Relaxed structures: ZrTi2CuIn2

In ZrTi2CuIn2, every In atom was replaced by Ga or Cd. Each began in the structure of ZrTi2CuIn2, and the atoms and the lattice relaxed within its symmetry.

ZrTi2CuIn2 (I4/mmm), relaxed in BEEF-vdW (VASP):
{"group": "I4/mmm", "cell": {"a": 4.276, "c": 24.722}, "sites": [["Cu", "4d", 0, 0.5, 0.25], ["In", "8g", 0, 0.5, 0.0861], ["Ti", "2a", 0, 0, 0], ["Ti", "2b", 0, 0, 0.5], ["Ti", "4e", 0, 0, 0.1769], ["Zr", "4e", 0, 0, 0.3215]]}

ZrTi2CuIn2 (I4/mmm), relaxed in r2SCAN+D3(BJ)-ATM (our DFT code):
{"group": "I4/mmm", "cell": {"a": 4.218, "c": 24.435}, "sites": [["Cu", "4d", 0, 0.5, 0.25], ["In", "8g", 0, 0.5, 0.0862], ["Ti", "2a", 0, 0, 0], ["Ti", "2b", 0, 0, 0.5], ["Ti", "4e", 0, 0, 0.177], ["Zr", "4e", 0, 0, 0.3211]]}

ZrTi2CuIn2 (I4/mmm), relaxed in HSE06 (our DFT code):
{"group": "I4/mmm", "cell": {"a": 4.247, "c": 24.493}, "sites": [["Cu", "4d", 0, 0.5, 0.25], ["In", "8g", 0, 0.5, 0.0862], ["Ti", "2a", 0, 0, 0], ["Ti", "2b", 0, 0, 0.5], ["Ti", "4e", 0, 0, 0.1753], ["Zr", "4e", 0, 0, 0.3201]]}

ZrTi2CuIn2 (I4/mmm), relaxed in HISS (our DFT code):
{"group": "I4/mmm", "cell": {"a": 4.269, "c": 24.26}, "sites": [["Cu", "4d", 0, 0.5, 0.25], ["In", "8g", 0, 0.5, 0.0863], ["Ti", "2a", 0, 0, 0], ["Ti", "2b", 0, 0, 0.5], ["Ti", "4e", 0, 0, 0.1755], ["Zr", "4e", 0, 0, 0.3187]]}

ZrTi2CuGa2 (I4/mmm), relaxed in PBEsol (our DFT code):
{"group": "I4/mmm", "cell": {"a": 4.04, "c": 22.975}, "sites": [["Cu", "4d", 0, 0.5, 0.25], ["Ga", "8g", 0, 0.5, 0.0825], ["Ti", "2a", 0, 0, 0], ["Ti", "2b", 0, 0, 0.5], ["Ti", "4e", 0, 0, 0.1681], ["Zr", "4e", 0, 0, 0.3298]]}

ZrTi2CuGa2 (I4/mmm), relaxed in BEEF-vdW (VASP):
{"group": "I4/mmm", "cell": {"a": 4.11, "c": 23.328}, "sites": [["Cu", "4d", 0, 0.5, 0.25], ["Ga", "8g", 0, 0.5, 0.0822], ["Ti", "2a", 0, 0, 0], ["Ti", "2b", 0, 0, 0.5], ["Ti", "4e", 0, 0, 0.1671], ["Zr", "4e", 0, 0, 0.3304]]}

ZrTi2CuGa2 (I4/mmm), relaxed in r2SCAN+D3(BJ)-ATM (our DFT code):
{"group": "I4/mmm", "cell": {"a": 4.057, "c": 23.059}, "sites": [["Cu", "4d", 0, 0.5, 0.25], ["Ga", "8g", 0, 0.5, 0.0825], ["Ti", "2a", 0, 0, 0], ["Ti", "2b", 0, 0, 0.5], ["Ti", "4e", 0, 0, 0.1678], ["Zr", "4e", 0, 0, 0.3295]]}

ZrTi2CuGa2 (I4/mmm), relaxed in HSE06 (our DFT code):
{"group": "I4/mmm", "cell": {"a": 4.074, "c": 23.289}, "sites": [["Cu", "4d", 0, 0.5, 0.25], ["Ga", "8g", 0, 0.5, 0.0825], ["Ti", "2a", 0, 0, 0], ["Ti", "2b", 0, 0, 0.5], ["Ti", "4e", 0, 0, 0.1665], ["Zr", "4e", 0, 0, 0.3296]]}

ZrTi2CuGa2 (I4/mmm), relaxed in HISS (our DFT code):
{"group": "I4/mmm", "cell": {"a": 4.048, "c": 23.59}, "sites": [["Cu", "4d", 0, 0.5, 0.25], ["Ga", "8g", 0, 0.5, 0.0821], ["Ti", "2a", 0, 0, 0], ["Ti", "2b", 0, 0, 0.5], ["Ti", "4e", 0, 0, 0.1646], ["Zr", "4e", 0, 0, 0.3295]]}

ZrTi2CuCd2 (I4/mmm), spin-polarized, relaxed in PBEsol (our DFT code):
{"group": "I4/mmm", "cell": {"a": 4.134, "c": 24.539}, "sites": [["Cd", "8g", 0, 0.5, 0.0857], ["Cu", "4d", 0, 0.5, 0.25], ["Ti", "2a", 0, 0, 0], ["Ti", "2b", 0, 0, 0.5], ["Ti", "4e", 0, 0, 0.177], ["Zr", "4e", 0, 0, 0.3224]]}

ZrTi2CuCd2 (I4/mmm), spin-polarized, relaxed in r2SCAN+D3(BJ)-ATM (our DFT code):
{"group": "I4/mmm", "cell": {"a": 4.199, "c": 24.499}, "sites": [["Cd", "8g", 0, 0.5, 0.0859], ["Cu", "4d", 0, 0.5, 0.25], ["Ti", "2a", 0, 0, 0], ["Ti", "2b", 0, 0, 0.5], ["Ti", "4e", 0, 0, 0.1753], ["Zr", "4e", 0, 0, 0.3206]]}

ZrTi2CuCd2 (I4/mmm), spin-polarized, relaxed in HSE06 (our DFT code):
{"group": "I4/mmm", "cell": {"a": 4.263, "c": 24.445}, "sites": [["Cd", "8g", 0, 0.5, 0.0861], ["Cu", "4d", 0, 0.5, 0.25], ["Ti", "2a", 0, 0, 0], ["Ti", "2b", 0, 0, 0.5], ["Ti", "4e", 0, 0, 0.1757], ["Zr", "4e", 0, 0, 0.3191]]}

ZrTi2CuCd2 (I4/mmm), spin-polarized, relaxed in HISS (our DFT code) (doubtful: it relaxed to a cell whose proportions differ from the given one's by over 8%):
{"group": "I4/mmm", "cell": {"a": 4.411, "c": 23.302}, "sites": [["Cd", "8g", 0, 0.5, 0.0873], ["Cu", "4d", 0, 0.5, 0.25], ["Ti", "2a", 0, 0, 0], ["Ti", "2b", 0, 0, 0.5], ["Ti", "4e", 0, 0, 0.179], ["Zr", "4e", 0, 0, 0.3168]]}

ZrTi2CuCd2 (I4/mmm), held on the lattice of ZrTi2CuIn2, spin-polarized, relaxed in r2SCAN (our DFT code):
{"group": "I4/mmm", "cell": {"a": 4.236, "c": 24.53}, "sites": [["Cd", "8g", 0, 0.5, 0.0859], ["Cu", "4d", 0, 0.5, 0.25], ["Ti", "2a", 0, 0, 0], ["Ti", "2b", 0, 0, 0.5], ["Ti", "4e", 0, 0, 0.1754], ["Zr", "4e", 0, 0, 0.3203]]}

ZrTi2CuCd2 (I4/mmm), held on the lattice of ZrTi2CuIn2, spin-polarized, relaxed in PBEsol (our DFT code):
{"group": "I4/mmm", "cell": {"a": 4.195, "c": 24.32}, "sites": [["Cd", "8g", 0, 0.5, 0.0858], ["Cu", "4d", 0, 0.5, 0.25], ["Ti", "2a", 0, 0, 0], ["Ti", "2b", 0, 0, 0.5], ["Ti", "4e", 0, 0, 0.177], ["Zr", "4e", 0, 0, 0.322]]}

ZrTi2CuCd2 (I4/mmm), held on the lattice of ZrTi2CuIn2, spin-polarized, relaxed in r2SCAN+D3(BJ)-ATM (our DFT code):
{"group": "I4/mmm", "cell": {"a": 4.218, "c": 24.435}, "sites": [["Cd", "8g", 0, 0.5, 0.0859], ["Cu", "4d", 0, 0.5, 0.25], ["Ti", "2a", 0, 0, 0], ["Ti", "2b", 0, 0, 0.5], ["Ti", "4e", 0, 0, 0.1753], ["Zr", "4e", 0, 0, 0.3204]]}

ZrTi2CuCd2 (I4/mmm), held on the lattice of ZrTi2CuIn2, spin-polarized, relaxed in HSE06 (our DFT code):
{"group": "I4/mmm", "cell": {"a": 4.246, "c": 24.499}, "sites": [["Cd", "8g", 0, 0.5, 0.0861], ["Cu", "4d", 0, 0.5, 0.25], ["Ti", "2a", 0, 0, 0], ["Ti", "2b", 0, 0, 0.5], ["Ti", "4e", 0, 0, 0.1757], ["Zr", "4e", 0, 0, 0.3192]]}

ZrTi2CuCd2 (I4/mmm), held on the lattice of ZrTi2CuIn2, spin-polarized, relaxed in HISS (our DFT code):
{"group": "I4/mmm", "cell": {"a": 4.269, "c": 24.255}, "sites": [["Cd", "8g", 0, 0.5, 0.0873], ["Cu", "4d", 0, 0.5, 0.25], ["Ti", "2a", 0, 0, 0], ["Ti", "2b", 0, 0, 0.5], ["Ti", "4e", 0, 0, 0.1778], ["Zr", "4e", 0, 0, 0.3167]]}
